Relaxed structures: Cu2ZnSiS2Te2

In Cu2ZnSiS2Te2, one Te atom in 8 was replaced by Se or Sb. All runs used one cell of 32 atoms, in which the atoms and the lattice relaxed.

Cu2ZnSiS2Te2 (C2), relaxed in r2SCAN+D4:
{"group": "C2", "cell": {"a": 12.345, "b": 5.58, "c": 5.553, "beta": 115.38}, "sites": [["Cu", "4c", 0.2495, 0.9977, 0.3066], ["S", "4c", 0.1194, 0.2434, 0.3826], ["Si", "2b", 0, 0.0383, 0.5], ["Te", "4c", 0.1338, 0.7665, 0.8714], ["Zn", "2a", 0, 0.4725, 0]]}

Cu2ZnSiS2Te2 (C2), relaxed in HSE12+SOC:
{"group": "C2", "cell": {"a": 12.495, "b": 5.62, "c": 5.59, "beta": 115.08}, "sites": [["Cu", "4c", 0.2496, 0.9974, 0.3059], ["S", "4c", 0.1161, 0.2411, 0.382], ["Si", "2b", 0, 0.0363, 0.5], ["Te", "4c", 0.1323, 0.7695, 0.8673], ["Zn", "2a", 0, 0.4737, 0]]}

Se substituting for Te in Cu2ZnSiS2Te2 (C2), 1 in 8, relaxed in r2SCAN:
32
Lattice="-2.3972 5.5826 5.0207 -2.3992 -5.5665 5.0019 12.3485 0.0022 0.0234" pbc="T T T"
Cu 2.327 0.003 1.549
S 6.749 -1.422 1.942
S 0.511 1.356 1.905
Si 4.987 -2.558 2.518
Si 11.114 0.2 2.534
S 3.251 -1.396 3.122
S 9.368 1.355 3.137
Cu 1.458 -2.775 3.5
Cu 7.481 0.083 3.517
Cu 1.42 2.756 3.479
Se 5.684 1.536 4.324
Te 5.744 -4.084 4.378
Te -0.442 -1.303 4.379
Te -0.431 4.28 4.38
Zn 9.906 -2.917 4.997
Zn 3.856 -0.079 5.018
Zn -2.382 2.633 5.029
Zn 3.785 5.42 5.034
Te 1.833 -4.089 5.687
Te 7.961 -1.253 5.661
Te 1.844 1.488 5.678
Te 7.988 4.268 5.667
Cu 6.079 2.74 6.436
Cu 6.132 -2.796 6.568
Cu -0.015 -0.03 6.575
S 4.34 -1.44 6.964
S -1.809 1.36 6.956
Si -3.592 0.23 7.513
Si 2.616 -2.626 7.585
S 0.856 -1.47 8.141
S 6.992 1.389 8.072
Cu 5.222 0.013 8.495

Se substituting for Te in Cu2ZnSiS2Te2 (C2), 1 in 8, relaxed in PBEsol:
32
Lattice="-2.3854 5.5442 5.001 -2.388 -5.5289 4.9828 12.2119 0.0029 -0.0137" pbc="T T T"
Cu 2.292 0.001 1.54
S 6.696 -1.403 1.911
S 0.521 1.358 1.89
Si 4.924 -2.535 2.488
Si 10.982 0.202 2.489
S 3.18 -1.375 3.097
S 9.228 1.351 3.1
Cu 1.437 -2.76 3.471
Cu 7.383 0.08 3.475
Cu 1.395 2.731 3.451
Te 5.679 -4.061 4.347
Se 5.622 1.516 4.3
Te -0.435 -1.302 4.368
Te -0.426 4.246 4.37
Zn 9.78 -2.901 4.938
Zn 3.801 -0.081 4.98
Zn -2.368 2.607 5.012
Zn 3.729 5.377 4.997
Te 1.783 -4.067 5.641
Te 7.843 -1.252 5.6
Te 1.793 1.471 5.632
Te 7.875 4.239 5.599
Cu 5.99 2.72 6.378
Cu 6.041 -2.783 6.522
Cu -0.037 -0.037 6.547
S 4.294 -1.418 6.91
S -1.78 1.358 6.926
Si 2.565 -2.604 7.536
Si -3.574 0.233 7.485
S 6.867 1.395 8.001
S 0.795 -1.454 8.097
Cu 5.145 0.014 8.425

Se substituting for Te in Cu2ZnSiS2Te2 (C2), 1 in 8, relaxed in r2SCAN+D4:
32
Lattice="-2.387 5.5586 4.9984 -2.3887 -5.5422 4.9794 12.2945 0.0019 0.0229" pbc="T T T"
Cu 2.314 0.003 1.545
S 6.723 -1.415 1.932
S 0.51 1.353 1.894
Si 4.965 -2.546 2.506
Si 11.064 0.198 2.523
S 3.235 -1.386 3.11
S 9.323 1.35 3.125
Cu 1.454 -2.762 3.481
Cu 7.447 0.084 3.498
Cu 1.414 2.742 3.46
Se 5.66 1.527 4.307
Te 5.72 -4.068 4.36
Te -0.439 -1.3 4.362
Te -0.428 4.259 4.364
Zn 9.861 -2.905 4.974
Zn 3.842 -0.078 4.997
Zn -2.371 2.62 5.007
Zn 3.768 5.396 5.012
Te 7.924 -1.249 5.633
Te 7.952 4.248 5.638
Te 1.824 -4.073 5.658
Te 1.835 1.48 5.65
Cu 6.05 2.726 6.407
Cu 6.104 -2.785 6.54
Cu -0.016 -0.03 6.549
S 4.323 -1.431 6.931
S -1.797 1.357 6.925
Si 2.604 -2.614 7.55
Si -3.576 0.231 7.48
S 6.959 1.386 8.035
S 0.849 -1.463 8.106
Cu 5.201 0.014 8.453

Se substituting for Te in Cu2ZnSiS2Te2 (C2), 1 in 8, relaxed in HSE12+SOC:
32
Lattice="-2.3975 5.6001 5.0348 -2.3985 -5.5804 5.0126 12.4509 0.0009 0.073" pbc="T T T"
Cu 2.352 -0.003 1.562
S 0.49 1.351 1.912
S 6.778 -1.437 1.975
Si 5.041 -2.577 2.551
Si 11.218 0.192 2.59
S 3.326 -1.413 3.153
S 9.496 1.35 3.193
Cu 1.481 -2.787 3.525
Cu 1.446 2.764 3.5
Cu 7.552 0.088 3.567
Se 5.732 1.556 4.344
Te 5.806 -4.082 4.403
Te -0.435 -1.291 4.377
Te -0.424 4.307 4.379
Zn -2.383 2.651 5.04
Zn 10.012 -2.92 5.06
Zn 3.901 -0.073 5.051
Zn 3.839 5.443 5.075
Te 1.879 -4.087 5.738
Te 8.062 -1.243 5.734
Te 1.888 1.51 5.73
Te 8.084 4.296 5.746
Cu 6.157 2.744 6.485
Cu 6.213 -2.802 6.619
Cu 0.008 -0.03 6.6
S 4.37 -1.453 7.006
S -1.836 1.358 6.972
Si -3.592 0.224 7.53
Si 2.666 -2.637 7.625
S 7.12 1.383 8.145
S 0.931 -1.479 8.185
Cu 5.301 0.009 8.555

Se substituting for Te in Cu2ZnSiS2Te2 (C2), 1 in 8, relaxed in HSE06:
32
Lattice="-2.4018 5.6055 5.0429 -2.4032 -5.5868 5.0215 12.4402 0.0014 0.0567" pbc="T T T"
Cu 2.348 -0.003 1.56
S 0.494 1.353 1.916
S 6.777 -1.438 1.969
Si 5.033 -2.579 2.547
Si 11.205 0.193 2.578
S 3.312 -1.414 3.149
S 9.477 1.352 3.182
Cu 1.475 -2.791 3.527
Cu 1.44 2.766 3.503
Cu 7.542 0.086 3.562
Se 5.726 1.556 4.345
Te 5.798 -4.087 4.402
Te -0.437 -1.294 4.385
Te -0.425 4.311 4.387
Zn -2.387 2.654 5.048
Zn 9.997 -2.922 5.052
Zn 3.89 -0.073 5.052
Zn 3.829 5.45 5.075
Te 1.866 -4.093 5.739
Te 8.043 -1.246 5.727
Te 1.875 1.51 5.731
Te 8.066 4.3 5.738
Cu 6.144 2.748 6.484
Cu 6.199 -2.806 6.617
Cu 0 -0.031 6.607
S 4.364 -1.454 7.01
S -1.836 1.359 6.984
Si -3.599 0.224 7.543
Si 2.654 -2.64 7.63
S 7.096 1.385 8.141
S 0.912 -1.48 8.191
Cu 5.285 0.009 8.557

Sb substituting for Te in Cu2ZnSiS2Te2 (C2), 1 in 8, relaxed in r2SCAN:
32
Lattice="-2.3992 5.564 5.0167 -2.416 -5.5953 5.0431 12.4446 0.0185 0.0461" pbc="T T T"
Cu 2.389 -0.014 1.542
S 6.761 -1.416 1.942
S 0.59 1.354 1.942
Si 4.982 -2.573 2.543
Si -1.182 0.211 2.501
S 3.23 -1.433 3.128
S 9.478 1.35 3.128
Cu 1.445 -2.816 3.505
Cu 7.672 -0.035 3.506
Cu 1.468 2.79 3.512
Te 5.778 -4.087 4.409
Te -0.436 -1.311 4.384
Te -0.447 4.258 4.373
Sb 5.86 1.464 4.47
Zn 3.894 -0.103 5.037
Zn 3.804 5.436 5.002
Zn -2.39 -2.961 5.056
Zn 10.018 2.632 5.059
Te 1.838 -4.096 5.702
Te 8.059 -1.326 5.725
Te 1.835 1.472 5.692
Te 8.051 4.272 5.702
Cu 6.154 -2.802 6.624
Cu -0.045 -0.02 6.585
Cu 6.162 2.799 6.627
S 4.348 -1.439 6.968
S -1.864 1.335 6.95
Si 2.635 -2.63 7.629
Si 8.824 0.206 7.589
S 0.842 -1.45 8.138
S 7.062 1.346 8.19
Cu 5.254 -0.038 8.537

Sb substituting for Te in Cu2ZnSiS2Te2 (C2), 1 in 8, relaxed in PBEsol:
32
Lattice="-2.3876 5.5171 4.9967 -2.4067 -5.5519 5.0261 12.3157 0.021 0.0102" pbc="T T T"
Cu 2.357 -0.017 1.529
S 6.699 -1.392 1.905
S 0.609 1.355 1.931
Si 4.919 -2.547 2.517
Si -1.175 0.215 2.486
S 3.16 -1.407 3.108
S 9.342 1.348 3.083
Cu 1.421 -2.796 3.476
Cu 7.604 -0.054 3.458
Cu 1.446 2.766 3.486
Te 5.718 -4.058 4.381
Te -0.435 -1.306 4.37
Sb 5.819 1.45 4.448
Te -0.446 4.214 4.362
Zn -2.378 -2.944 5.041
Zn 3.841 -0.099 4.998
Zn 9.896 2.604 5.002
Zn 3.752 5.389 4.959
Te 1.785 1.453 5.647
Te 7.934 4.229 5.638
Te 1.79 -4.068 5.658
Te 7.944 -1.325 5.663
Cu 6.064 -2.783 6.579
Cu -0.071 -0.025 6.554
Cu 6.081 2.781 6.607
S 4.303 -1.417 6.914
S -1.841 1.332 6.918
Si 8.711 0.208 7.525
Si 2.59 -2.612 7.587
S 0.789 -1.433 8.092
S 6.937 1.34 8.135
Cu 5.178 -0.046 8.474

Sb substituting for Te in Cu2ZnSiS2Te2 (C2), 1 in 8, relaxed in r2SCAN+D4:
32
Lattice="-2.3886 5.5382 4.9936 -2.4063 -5.5704 5.0207 12.3955 0.0194 0.0475" pbc="T T T"
Cu 2.378 -0.014 1.537
S 6.735 -1.408 1.931
S 0.591 1.351 1.933
Si 4.962 -2.56 2.533
Si -1.177 0.211 2.489
S 3.214 -1.423 3.117
S 9.438 1.346 3.116
Cu 1.441 -2.804 3.487
Cu 7.647 -0.038 3.488
Cu 1.464 2.777 3.495
Te 5.757 -4.07 4.393
Te -0.433 -1.307 4.366
Te -0.445 4.236 4.356
Sb 5.842 1.456 4.453
Zn -2.379 -2.948 5.034
Zn 3.878 -0.101 5.014
Zn 9.979 2.62 5.037
Zn 3.791 5.411 4.979
Te 1.83 -4.08 5.675
Te 8.026 -1.323 5.698
Te 1.826 1.463 5.665
Te 8.019 4.251 5.675
Cu 6.128 -2.79 6.598
Cu -0.047 -0.021 6.558
Cu 6.139 2.787 6.605
S 4.333 -1.43 6.934
S -1.854 1.33 6.917
Si 2.626 -2.619 7.595
Si 8.79 0.206 7.556
S 0.838 -1.443 8.103
S 7.032 1.342 8.157
Cu 5.237 -0.039 8.496

Sb substituting for Te in Cu2ZnSiS2Te2 (C2), 1 in 8, relaxed in HSE06:
32
Lattice="-2.403 5.5739 5.028 -2.4202 -5.6263 5.0778 12.5242 0.0188 0.0746" pbc="T T T"
Cu 2.409 -0.025 1.554
S 0.556 1.335 1.943
S 6.772 -1.427 1.961
Si -1.19 0.186 2.513
Si 5.016 -2.595 2.575
S 3.29 -1.445 3.163
S 9.572 1.336 3.164
Cu 1.471 -2.834 3.544
Cu 7.75 -0.068 3.545
Cu 1.484 2.784 3.526
Te 5.822 -4.09 4.435
Te -0.436 -1.314 4.392
Te -0.446 4.278 4.366
Sb 5.904 1.472 4.489
Zn 3.836 5.466 5.012
Zn -2.396 -2.976 5.09
Zn 3.919 -0.108 5.095
Zn 10.101 2.631 5.106
Te 1.858 1.483 5.736
Te 8.121 4.282 5.745
Te 1.862 -4.111 5.767
Te 8.124 -1.329 5.796
Cu -0.026 -0.041 6.622
Cu 6.209 -2.831 6.681
Cu 6.224 2.818 6.697
S 4.366 -1.467 7.018
S -1.885 1.317 6.982
Si 2.67 -2.655 7.676
Si 8.903 0.185 7.653
S 0.893 -1.485 8.191
S 7.154 1.328 8.249
Cu 5.307 -0.054 8.597
